Relaxed structures: TaNbCo4

One point defect at a time was put into TaNbCo4: Ta-on-Co antisite; Ta vacancy. The perfect cell has 24 atoms. Its lattice was held, and the atoms relaxed.

A neutral Ta-on-Co antisite in TaNbCo4 (F-43m), 24-atom cell, relaxed in PBEsol (VASP):
{"group": "R3m", "cell": {"a": 9.384, "c": 11.493}, "sites": [["Co", "9b", 0.0856, 0.1711, 0.544], ["Co", "9b", 0.1668, 0.3335, 0.7084], ["Co", "9b", 0.1706, 0.0853, 0.2065], ["Co", "18c", 0.0847, 0.4178, 0.5418], ["Nb", "3a", 0, 0, 0.7535], ["Nb", "9b", 0.0127, 0.5063, 0.7492], ["Ta", "3a", 0, 0, 0.3753], ["Ta", "3a", 0, 0, 0.9985], ["Ta", "9b", 0.1735, 0.3471, 0.3326]]}
